Monoclinic NiPt7Si8 from first principles

This crystal was modelled from IrPt7Si8 (Pm; itself made from PtSi by substitution) by replacing Ir by Ni.

How was it computed?
VASP relaxed the cell in PBE, with PBE PAW potentials (Si, Ni, Pt), a 450 eV cutoff, Gaussian smearing of 0.1 eV. A copy was also relaxed with the machine-learned potential PET-OMat-S.

Computing times, on virtual CPUs of a shared server
Method | k-points | One run
PBE (VASP) | 6×5×6 | 2.4 min on 4 CPUs
LAK (VASP) | 6×5×6 | 6.2 min on 8 CPUs
PET-OMat-S | n/a | under 1 s on 1 CPU
One run is the wall time to compute the 16-atom cell from scratch, at fixed geometry with those k-points, plus any analysis of its bands, orbitals and charges, which differs between methods.

The density of states is a broadened average over interpolated bands, and can be 20% or more from the value at the Fermi level itself. The properties listed below are for a state with no moment on Ni.

What does the calculation predict?
Property | Method and value
Formation energy (eV/atom) | PBE gives −0.647, PET-OMat-S gives −0.639
Volume per atom (Å³) | PBE gives 14.99, PET-OMat-S gives 14.94
Density of states within 0.4 eV of E_F (states/eV per atom) | PBE gives 0.27

It has no band gap in PBE.

What is known of its stability?
At 0 K, PET-OMat-S finds a vibration that is very soft or unstable.

Where are the atoms?
data_NiPt7Si8
_symmetry_space_group_name_H-M 'Pm'
_symmetry_Int_Tables_number 6
_cell_length_a 5.6
_cell_length_b 7.173
_cell_length_c 5.971
_cell_angle_alpha 90
_cell_angle_beta 90.16
_cell_angle_gamma 90
loop_
_atom_site_label
_atom_site_fract_x
_atom_site_fract_y
_atom_site_fract_z
Si1 0.6829 0.2468 0.0851
Si2 0.3099 0 0.9256
Si3 0.1736 0.2387 0.4127
Si4 0.8342 0 0.565
Si5 0.3236 0.5 0.9164
Si6 0.8214 0.5 0.5869
Ni1 0.9991 0 0.1942
Pt1 0.4954 0.2482 0.6929
Pt2 0.5003 0 0.3024
Pt3 0.9969 0.2453 0.8132
Pt4 0.5063 0.5 0.3039
Pt5 0.0074 0.5 0.1978